CoCu2Al (Pmmm)

This crystal was built from TiCu2Al (P2/m; itself made from Al by substitution) by replacing Ti by Co.

The geometry is from r2SCAN (our DFT code, 500 eV cutoff) under symmetry constraints. Values from PBEsol (our DFT code) follow a separate relaxation.

Computing times, on virtual CPUs of a shared AMD EPYC server
Method | k-points | One run
r2SCAN (our DFT code) | 8×14×8 | 41 s on 1 CPU
PBEsol (our DFT code) | 8×14×8 | 34 s on 1 CPU
OFR2 (VASP) | 8×14×8 | not given
r2SCAN (our DFT code, second run) | 8×14×8 | 37 s on 1 CPU
HSE06 (our DFT code) | 7×11×7 | 55 s on 2 CPUs
One run is the wall time to compute the 4-atom cell from scratch, at fixed geometry with those k-points, plus any analysis of its bands, orbitals and charges, which differs between methods.

The cell's proportions changed by 114% as it relaxed. The relaxed crystal lies within 0.1 Å of the higher symmetry P4/mmm. In a test of crystals so near a higher symmetry, about one in twenty had stopped over 1 meV per atom short of its minimum. The properties listed below are for a state with no moment on Co. The plasma energy is the unscreened one, from the bands' slopes on the Fermi surface, which was sampled on a fine grid of its own, and not on the k-mesh. It is not the plasmon's energy, which is shifted by transitions between bands. Among metals that have been measured, Drude fits to optical data mostly come within 10% of such values for simple and noble metals. They are up to about 40% lower for transition metals and their compounds, and lower still for strongly correlated ones. The mean over directions is a root mean square. The product ρλ of resistivity and mean free path follows from the Fermi surface alone, which was sampled on a fine grid of its own, and not on the k-mesh. It assumes one mean free path λ for all electrons, and gives neither ρ nor λ by itself. The smaller it is, the less resistivity a thin film's or wire's surfaces add. As a guide to real films it is rough: among metals that have been measured, fits to resistivity against thickness match it for some, and are larger for most, at times tenfold. The mean over directions is a harmonic one.

The crystal is orthorhombic (Pmmm). Its primitive cell in extended XYZ format, in Å:
4
Lattice="3.71 0 0.6599 0 3.5074 0 -0.6084 0 3.4187" pbc="T T T"
Al 1.551 0 2.039
Co 1.855 1.754 0.33
Cu 0 0 0
Cu -0.304 1.754 1.709

Formation energy (eV/atom): r2SCAN gives −0.132, PBEsol gives −0.210
Volume per atom (Å³): r2SCAN gives 11.47, PBEsol gives 11.40
Drude plasma energy (mean over directions), in eV: r2SCAN gives 4.44, PBEsol gives 4.37
Resistivity times mean free path, ρλ (mean over directions), in 10⁻¹⁶ Ω m²: r2SCAN gives 12.1, PBEsol gives 12.7

It has no band gap in r2SCAN, and the states at the Fermi level are mainly Co d. It has none in HSE06 either. The force field EAM has no result, as it relaxes the crystal to another structure.

At 0 K, PBEsol finds no imaginary vibration in a supercell of 256 atoms.